Relaxed structures: TaVB3

One point defect at a time was put into TaVB3: V vacancy; B-on-V antisite. The perfect cell has 50 atoms. Its lattice was held, and the atoms relaxed.

A neutral V vacancy in TaVB3 (Cmcm), 50-atom cell, relaxed in r2SCAN:
49
Lattice="-3.1922 0 -6.0948 6.3844 0 -3.0474 1.5961 -9.3571 3.0474" pbc="T T T"
B 1.594 -3.221 -6.861
Ta 0 -1.356 -6.857
Ta 3.192 -1.382 -6.872
Ta 4.788 -7.995 -5.333
B 3.199 -6.111 -5.333
V 0.006 -3.836 -5.328
V 3.184 -3.836 -5.34
B -1.635 -2.34 -5.33
B 1.591 -2.278 -5.337
B 4.788 -2.285 -5.333
B -1.591 -0.459 -5.334
B 1.593 -0.454 -5.333
B 4.788 -0.459 -5.333
B 0.002 -8.908 -3.803
B 3.19 -8.908 -3.815
B -0.006 -7.064 -3.81
B 3.199 -7.064 -3.808
V -1.588 -5.506 -3.813
V 1.596 -5.524 -3.809
V 4.78 -5.506 -3.805
B -1.601 -3.222 -3.805
B 1.596 -3.226 -3.809
B 4.794 -3.222 -3.813
Ta -0.002 -1.355 -3.808
Ta 3.195 -1.355 -3.81
Ta 1.59 -7.988 -2.283
Ta 4.783 -8.013 -2.293
B -0.007 -6.111 -2.285
B 3.188 -6.11 -2.281
B 6.384 -6.148 -2.286
V 0.008 -3.836 -2.278
V 3.186 -3.836 -2.291
B 1.601 -2.278 -2.282
B 4.827 -2.34 -2.289
B 1.599 -0.454 -2.286
B 4.783 -0.459 -2.285
B 0.003 -8.913 -0.767
B 3.192 -8.905 -0.762
B 6.381 -8.913 -0.756
B 0.002 -7.065 -0.757
B 3.192 -7.062 -0.762
B 6.383 -7.065 -0.766
V 1.602 -5.505 -0.76
V 4.782 -5.505 -0.764
B 1.598 -3.221 -0.758
Ta 0.001 -1.382 -0.746
Ta 1.601 -8.013 0.769
Ta 4.795 -7.988 0.759
B 3.196 -6.11 0.757

A neutral V vacancy in TaVB3 (Cmcm), 50-atom cell, relaxed in PBEsol:
49
Lattice="-3.1746 0 -6.0786 6.3492 0 -3.0393 1.5873 -9.3351 3.0393" pbc="T T T"
Ta 3.174 -1.378 -6.852
B 1.588 -3.218 -6.842
Ta 0 -1.356 -6.838
Ta 4.762 -7.975 -5.319
B 3.181 -6.093 -5.32
V 0.008 -3.829 -5.315
V 3.168 -3.83 -5.319
B -1.625 -2.335 -5.316
B 1.584 -2.275 -5.323
B 4.762 -2.282 -5.319
B -1.583 -0.46 -5.32
B 1.585 -0.454 -5.318
B 4.762 -0.458 -5.319
B 0.002 -8.886 -3.794
B 3.173 -8.886 -3.804
B -0.006 -7.046 -3.801
B 3.181 -7.046 -3.797
V -1.58 -5.492 -3.802
V 1.587 -5.509 -3.799
V 4.754 -5.492 -3.797
B -1.595 -3.219 -3.796
B 1.587 -3.222 -3.799
B 4.769 -3.219 -3.802
Ta -0.003 -1.354 -3.799
Ta 3.178 -1.354 -3.799
Ta 1.581 -7.969 -2.277
Ta 4.759 -7.99 -2.286
B -0.006 -6.093 -2.278
B 3.173 -6.091 -2.275
B 6.349 -6.128 -2.279
V 0.006 -3.83 -2.279
V 3.166 -3.829 -2.283
B 1.59 -2.275 -2.276
B 4.8 -2.335 -2.282
B 1.59 -0.454 -2.28
B 4.758 -0.46 -2.278
B 0.003 -8.89 -0.765
B 3.175 -8.883 -0.76
B 6.346 -8.89 -0.755
B 0.001 -7.045 -0.756
B 3.175 -7.045 -0.76
B 6.348 -7.045 -0.764
V 1.594 -5.491 -0.759
V 4.756 -5.491 -0.761
B 1.587 -3.218 -0.756
Ta 0.001 -1.378 -0.747
Ta 1.591 -7.99 0.766
Ta 4.768 -7.969 0.758
B 3.176 -6.091 0.755

A neutral B-on-V antisite in TaVB3 (Cmcm), 50-atom cell, relaxed in r2SCAN:
50
Lattice="-3.1922 0 -6.0948 6.3844 0 -3.0474 1.5961 -9.3571 3.0474" pbc="T T T"
B 1.588 -3.189 -6.877
Ta 3.193 -1.354 -6.87
Ta 0 -1.327 -6.857
V 3.192 -3.814 -5.353
Ta 4.788 -7.984 -5.333
B 3.196 -6.099 -5.332
V 0.04 -3.804 -5.336
B -1.607 -2.279 -5.329
B 1.6 -2.258 -5.34
B 4.788 -2.268 -5.333
B -1.587 -0.437 -5.334
B 1.585 -0.435 -5.335
B 4.788 -0.444 -5.333
V -1.65 -5.486 -3.853
B 0.006 -8.885 -3.803
B 3.186 -8.885 -3.815
B -0.006 -7.042 -3.811
B 3.199 -7.042 -3.807
V 1.596 -5.495 -3.809
V 4.842 -5.486 -3.766
B -1.586 -3.192 -3.821
B 1.596 -3.209 -3.809
B 4.778 -3.192 -3.798
Ta 0.007 -1.334 -3.806
Ta 3.185 -1.334 -3.812
Ta 1.597 -7.967 -2.287
Ta 4.773 -8.01 -2.295
B 6.384 -6.294 -2.286
B -0.004 -6.099 -2.287
B 3.193 -6.086 -2.281
B 6.384 -4.654 -2.286
V 0 -3.814 -2.266
V 3.152 -3.804 -2.283
B 1.592 -2.258 -2.278
B 4.8 -2.279 -2.29
B 1.607 -0.435 -2.284
B 4.78 -0.437 -2.285
B 0.009 -8.905 -0.769
B 3.192 -8.887 -0.762
B 6.376 -8.905 -0.755
B 0.003 -7.101 -0.783
B 3.192 -7.041 -0.762
V 4.841 -5.484 -0.816
B 6.382 -7.101 -0.741
V 1.543 -5.484 -0.708
B 1.604 -3.189 -0.742
Ta -0.001 -1.354 -0.749
Ta 1.612 -8.01 0.771
Ta 4.788 -7.967 0.763
B 3.191 -6.086 0.757

A neutral B-on-V antisite in TaVB3 (Cmcm), 50-atom cell, relaxed in PBEsol:
50
Lattice="-3.1746 0 -6.0786 6.3492 0 -3.0393 1.5873 -9.3351 3.0393" pbc="T T T"
B 1.586 -3.192 -6.86
Ta 3.174 -1.352 -6.85
Ta 0 -1.33 -6.838
Ta 4.762 -7.963 -5.319
B 3.179 -6.081 -5.317
V 0.039 -3.799 -5.322
V 3.175 -3.808 -5.329
B -1.6 -2.276 -5.315
B 1.593 -2.257 -5.326
B 4.762 -2.268 -5.319
B -1.58 -0.438 -5.32
B 1.578 -0.437 -5.32
B 4.762 -0.445 -5.319
B 0.006 -8.864 -3.794
B 3.169 -8.864 -3.804
B -0.006 -7.025 -3.802
B 3.181 -7.025 -3.797
V -1.635 -5.473 -3.84
V 1.587 -5.482 -3.799
V 4.809 -5.473 -3.758
B -1.583 -3.194 -3.813
B 1.587 -3.205 -3.799
B 4.758 -3.194 -3.785
Ta 0.006 -1.335 -3.797
Ta 3.168 -1.335 -3.801
Ta 4.749 -7.986 -2.288
Ta 1.587 -7.948 -2.281
B 6.349 -6.256 -2.279
B -0.004 -6.081 -2.281
B 3.174 -6.07 -2.275
B 6.349 -4.605 -2.279
V 0 -3.808 -2.269
V 3.135 -3.799 -2.277
B 1.582 -2.257 -2.272
B 4.775 -2.276 -2.283
B 1.597 -0.437 -2.278
B 4.755 -0.438 -2.279
B 0.008 -8.882 -0.765
B 3.175 -8.867 -0.76
B 6.341 -8.882 -0.754
B 0.002 -7.077 -0.78
B 3.175 -7.025 -0.76
V 4.81 -5.47 -0.81
B 6.347 -7.077 -0.74
V 1.539 -5.47 -0.709
B 1.589 -3.192 -0.738
Ta 0 -1.352 -0.748
Ta 1.601 -7.986 0.768
Ta 4.762 -7.948 0.761
B 3.175 -6.07 0.755
